PtPd3Ga4 (R3)

The starting structure is a calculated one from the Open Quantum Materials Database.

The geometry is from r2SCAN (VASP, 450 eV cutoff) under symmetry constraints. Values from the machine-learned potential SevenNet-l3i5 follow a separate relaxation.

Computing times, on virtual CPUs of a shared Intel Xeon server
Method | k-points | One run
r2SCAN (VASP) | 7×7×7 | not given
r2SCAN (GPAW) | 7×7×7 | 4.9 min on 8 CPUs
LAK (VASP) | 7×7×7 | not given
HSE06 (VASP) | 6×6×6 | not given
SevenNet-l3i5 | n/a | under 1 s on 1 CPU
One run is the wall time to compute the 8-atom cell from scratch, at fixed geometry with those k-points, plus any analysis of its bands, orbitals and charges, which differs between methods. HSE06 (VASP) takes its exact exchange from every second k-point along each axis.

The density of states is a broadened average over interpolated bands, and can be 20% or more from the value at the Fermi level itself.

Method | Formation energy (eV/atom) | Volume per atom (Å³) | Bulk modulus (GPa) | Density of states at E_F (states/eV per atom)
r2SCAN | −0.680 | 14.80 | n/a | 0.23
SevenNet-l3i5 | −0.662 | 15.27 | 127 | n/a

It has no band gap in r2SCAN. It has none in HSE06 either.

At 0 K, SevenNet-l3i5 finds no imaginary vibration in a supercell of 64 atoms.

The crystal is trigonal (R3). Its primitive cell in extended XYZ format, in Å:
8
Lattice="3.4799 2.0091 2.822 -3.4799 2.0091 2.822 0 -4.0182 2.822" pbc="T T T"
Ga 0 0 1.891
Ga -0.643 2.386 3.664
Ga -1.744 -1.75 3.664
Ga 2.388 -0.636 3.664
Pd -2.494 0.585 2.824
Pd 0.741 -2.452 2.824
Pd 1.754 1.868 2.824
Pt 0 0 4.432